Crystal record: InBNSb (P-6m2)

This crystal was modelled from AlBNP (P-6m2; itself made from BN by substitution) by replacing P by Sb, then replacing Al by In.

How was it computed?
The geometry is from PBE+D3(BJ) (VASP, 520 eV cutoff) under symmetry constraints. Values from PBE+D3 (Quantum ESPRESSO) follow a separate relaxation.

Computing times, on virtual CPUs of a shared server
Method | k-points | One run
PBE+D3(BJ) (VASP) | 12×12×6 | not given
PBE+D3 (Quantum ESPRESSO) | 12×12×6 | 96 s on 2 CPUs
MS2 (GPAW) | 12×12×6 | not given
HSE06+D3(BJ) (VASP) | 7×7×3 | not given
One run is the wall time to compute the 4-atom cell from scratch, at fixed geometry with those k-points, plus any analysis of its bands, orbitals and charges, which differs between methods.

A machine-learned potential finds that this structure, once disturbed, distorts and gains at least 440 meV per atom.

Where are the atoms?
The crystal is hexagonal (P-6m2). Its primitive cell in extended XYZ format, in Å:
4
Lattice="1.8287 -3.1674 0 1.8287 3.1674 0 0 0 6.6195" pbc="T T T"
B 0 0 0
N 1.829 -1.056 3.31
In 0 0 3.31
Sb 1.829 1.056 0

In has 3 N at 2.11 Å; B has 3 Sb at 2.11 Å.

What does the calculation predict?
Property | PBE+D3(BJ) | PBE+D3
Formation energy (eV/atom) | 0.678 | n/a
Volume per atom (Å³) | 19.17 | 20.16
Bulk modulus (GPa) | 61 | n/a
Shear modulus (GPa) | 29 | n/a
Highest TO phonon at Γ (cm⁻¹) | 775 | n/a

It has no band gap in PBE+D3(BJ).

What is known of its stability?
At 0 K, PBE+D3(BJ) finds it unstable, with imaginary vibration at the zone centre (down to 163i cm⁻¹). In PBE+D3(BJ) it is unstable against its elements.